Computed properties of Zr10AlSnSb4 (I422)

The starting structure is a calculated one, made by putting other elements into a structure from the Materials Project or the Crystallography Open Database and relaxing it with the learned potential PET-OMat.

How was it computed?
r2SCAN: meta-GGA DFT (our DFT code), gave the structure
PBEsol: plane-wave DFT (our DFT code), relaxed for itself
PET-MAD-S 1.6: machine-learned potential, relaxed for itself
OFR2: meta-GGA DFT (VASP), at the r2SCAN geometry

Computing times, on virtual CPUs of a shared AMD EPYC server
Method | k-points | One run
r2SCAN (our DFT code) | 6×6×6 | 3.1 min on 1 CPU
r2SCAN (VASP) | 6×6×6 | not given
PBEsol (our DFT code) | 6×6×6 | 2.9 min on 2 CPUs
OFR2 (VASP) | 6×6×6 | not given
r2SCAN+SOC (our DFT code) | 6×6×6 | 3.9 min on 8 CPUs
HSE06 (our DFT code) | 6×6×6 | 1.8 min on 16 CPUs
PET-MAD-S 1.6 | n/a | under 1 s on 1 CPU
One run is the wall time to compute the 16-atom cell from scratch, at fixed geometry with those k-points, plus any analysis of its bands, orbitals and charges, which differs between methods.

OFR2 is an orbital-free form of r2SCAN, made for metals, which takes the density's Laplacian in place of the kinetic energy density. The density of states is a broadened average over interpolated bands, and can be 20% or more from the value at the Fermi level itself.

What does the calculation predict?
Property | Method and value
Formation energy (eV/atom) | r2SCAN gives −0.766, PBEsol gives −0.739, PET-MAD-S 1.6 gives −0.772
Bulk modulus (GPa) | PBEsol gives 121, PET-MAD-S 1.6 gives 104
Density of states within 0.4 eV of E_F (states/eV per atom) | r2SCAN gives 0.68, PBEsol gives 0.74, OFR2 gives 0.74
Shear modulus (GPa) | PBEsol gives 57, PET-MAD-S 1.6 gives 52

What is known of its stability?
At 0 K, PBEsol finds no imaginary vibration at the zone centre.

Where are the atoms?
The crystal is tetragonal (I422). Its primitive cell in fractional coordinates:
a, b, c = 8.393, 8.393, 8.393 Å; α, β, γ = 96.4°, 96.4°, 141.01°
Al 0 0 0
Zr 0.5 0 0.5
Zr 0 0.5 0.5
Zr 0.4605 0.3199 0.295
Zr 0.3199 0.0249 0.8594
Zr 0.0249 0.1656 0.705
Zr 0.1656 0.4605 0.1406
Zr 0.5395 0.8344 0.8594
Zr 0.6801 0.5395 0.705
Zr 0.9751 0.6801 0.1406
Zr 0.8344 0.9751 0.295
Sn 0.5 0.5 0
Sb 0.913 0.413 0.826
Sb 0.413 0.587 0.5
Sb 0.587 0.087 0.174
Sb 0.087 0.913 0.5